Relaxed structures: ZrTaSe2Te2

Hydrostatic pressure was applied to ZrTaSe2Te2. The atoms and the lattice relaxed at each pressure.

ZrTaSe2Te2 (P-3m1), relaxed in rVV10:
{"group": "P-3m1", "cell": {"a": 3.781, "c": 13.026}, "sites": [["Se", "2d", "1/3", "2/3", 0.3752], ["Ta", "1a", 0, 0, 0], ["Te", "2d", "1/3", "2/3", 0.8607], ["Zr", "1b", 0, 0, 0.5]]}

ZrTaSe2Te2 (P-3m1), relaxed in r2SCAN+rVV10+SOC:
{"group": "P-3m1", "cell": {"a": 3.74, "c": 13.007}, "sites": [["Se", "2d", "1/3", "2/3", 0.3771], ["Ta", "1a", 0, 0, 0], ["Te", "2d", "1/3", "2/3", 0.8632], ["Zr", "1b", 0, 0, 0.5]]}

ZrTaSe2Te2 (P-3m1), relaxed in HSE06+D3(BJ):
{"group": "P-3m1", "cell": {"a": 3.644, "c": 12.416}, "sites": [["Se", "2d", "1/3", "2/3", 0.3695], ["Ta", "1a", 0, 0, 0], ["Te", "2d", "1/3", "2/3", 0.8552], ["Zr", "1b", 0, 0, 0.5]]}

ZrTaSe2Te2 (P-3m1), at 0.5 GPa, relaxed in r2SCAN+D3(BJ):
{"group": "P-3m1", "cell": {"a": 3.725, "c": 12.859}, "sites": [["Se", "2d", "1/3", "2/3", 0.3757], ["Ta", "1a", 0, 0, 0], ["Te", "2d", "1/3", "2/3", 0.8615], ["Zr", "1b", 0, 0, 0.5]]}

ZrTaSe2Te2 (P-3m1), at 0.5 GPa, relaxed in rVV10:
{"group": "P-3m1", "cell": {"a": 3.769, "c": 12.929}, "sites": [["Se", "2d", "1/3", "2/3", 0.3741], ["Ta", "1a", 0, 0, 0], ["Te", "2d", "1/3", "2/3", 0.8595], ["Zr", "1b", 0, 0, 0.5]]}

ZrTaSe2Te2 (P-3m1), at 0.5 GPa, relaxed in r2SCAN+rVV10+SOC:
{"group": "P-3m1", "cell": {"a": 3.729, "c": 12.884}, "sites": [["Se", "2d", "1/3", "2/3", 0.3758], ["Ta", "1a", 0, 0, 0], ["Te", "2d", "1/3", "2/3", 0.8618], ["Zr", "1b", 0, 0, 0.5]]}

ZrTaSe2Te2 (P-3m1), at 0.5 GPa, relaxed in HSE06+D3(BJ):
{"group": "P-3m1", "cell": {"a": 3.633, "c": 12.357}, "sites": [["Se", "2d", "1/3", "2/3", 0.3687], ["Ta", "1a", 0, 0, 0], ["Te", "2d", "1/3", "2/3", 0.8544], ["Zr", "1b", 0, 0, 0.5]]}

ZrTaSe2Te2 (P-3m1), at 1 GPa, relaxed in r2SCAN+D3(BJ):
{"group": "P-3m1", "cell": {"a": 3.714, "c": 12.761}, "sites": [["Se", "2d", "1/3", "2/3", 0.3745], ["Ta", "1a", 0, 0, 0], ["Te", "2d", "1/3", "2/3", 0.8604], ["Zr", "1b", 0, 0, 0.5]]}

ZrTaSe2Te2 (P-3m1), at 1 GPa, relaxed in rVV10:
{"group": "P-3m1", "cell": {"a": 3.758, "c": 12.845}, "sites": [["Se", "2d", "1/3", "2/3", 0.3731], ["Ta", "1a", 0, 0, 0], ["Te", "2d", "1/3", "2/3", 0.8584], ["Zr", "1b", 0, 0, 0.5]]}

ZrTaSe2Te2 (P-3m1), at 1 GPa, relaxed in r2SCAN+rVV10+SOC:
{"group": "P-3m1", "cell": {"a": 3.719, "c": 12.784}, "sites": [["Se", "2d", "1/3", "2/3", 0.3746], ["Ta", "1a", 0, 0, 0], ["Te", "2d", "1/3", "2/3", 0.8606], ["Zr", "1b", 0, 0, 0.5]]}

ZrTaSe2Te2 (P-3m1), at 1 GPa, relaxed in HSE06+D3(BJ):
{"group": "P-3m1", "cell": {"a": 3.623, "c": 12.304}, "sites": [["Se", "2d", "1/3", "2/3", 0.368], ["Ta", "1a", 0, 0, 0], ["Te", "2d", "1/3", "2/3", 0.8536], ["Zr", "1b", 0, 0, 0.5]]}

ZrTaSe2Te2 (P-3m1), at 1.5 GPa, relaxed in r2SCAN+D3(BJ):
{"group": "P-3m1", "cell": {"a": 3.704, "c": 12.677}, "sites": [["Se", "2d", "1/3", "2/3", 0.3735], ["Ta", "1a", 0, 0, 0], ["Te", "2d", "1/3", "2/3", 0.8593], ["Zr", "1b", 0, 0, 0.5]]}

ZrTaSe2Te2 (P-3m1), at 1.5 GPa, relaxed in rVV10:
{"group": "P-3m1", "cell": {"a": 3.747, "c": 12.772}, "sites": [["Se", "2d", "1/3", "2/3", 0.3722], ["Ta", "1a", 0, 0, 0], ["Te", "2d", "1/3", "2/3", 0.8575], ["Zr", "1b", 0, 0, 0.5]]}

ZrTaSe2Te2 (P-3m1), at 1.5 GPa, relaxed in r2SCAN+rVV10+SOC:
{"group": "P-3m1", "cell": {"a": 3.709, "c": 12.699}, "sites": [["Se", "2d", "1/3", "2/3", 0.3736], ["Ta", "1a", 0, 0, 0], ["Te", "2d", "1/3", "2/3", 0.8595], ["Zr", "1b", 0, 0, 0.5]]}

ZrTaSe2Te2 (P-3m1), at 1.5 GPa, relaxed in HSE06+D3(BJ):
{"group": "P-3m1", "cell": {"a": 3.614, "c": 12.254}, "sites": [["Se", "2d", "1/3", "2/3", 0.3672], ["Ta", "1a", 0, 0, 0], ["Te", "2d", "1/3", "2/3", 0.8529], ["Zr", "1b", 0, 0, 0.5]]}

ZrTaSe2Te2 (P-3m1), at 2 GPa, relaxed in r2SCAN+D3(BJ):
{"group": "P-3m1", "cell": {"a": 3.695, "c": 12.603}, "sites": [["Se", "2d", "1/3", "2/3", 0.3726], ["Ta", "1a", 0, 0, 0], ["Te", "2d", "1/3", "2/3", 0.8584], ["Zr", "1b", 0, 0, 0.5]]}

ZrTaSe2Te2 (P-3m1), at 2 GPa, relaxed in rVV10:
{"group": "P-3m1", "cell": {"a": 3.737, "c": 12.707}, "sites": [["Se", "2d", "1/3", "2/3", 0.3713], ["Ta", "1a", 0, 0, 0], ["Te", "2d", "1/3", "2/3", 0.8567], ["Zr", "1b", 0, 0, 0.5]]}

ZrTaSe2Te2 (P-3m1), at 2 GPa, relaxed in r2SCAN+rVV10+SOC:
{"group": "P-3m1", "cell": {"a": 3.7, "c": 12.624}, "sites": [["Se", "2d", "1/3", "2/3", 0.3727], ["Ta", "1a", 0, 0, 0], ["Te", "2d", "1/3", "2/3", 0.8586], ["Zr", "1b", 0, 0, 0.5]]}

ZrTaSe2Te2 (P-3m1), at 2 GPa, relaxed in HSE06+D3(BJ):
{"group": "P-3m1", "cell": {"a": 3.604, "c": 12.208}, "sites": [["Se", "2d", "1/3", "2/3", 0.3666], ["Ta", "1a", 0, 0, 0], ["Te", "2d", "1/3", "2/3", 0.8522], ["Zr", "1b", 0, 0, 0.5]]}
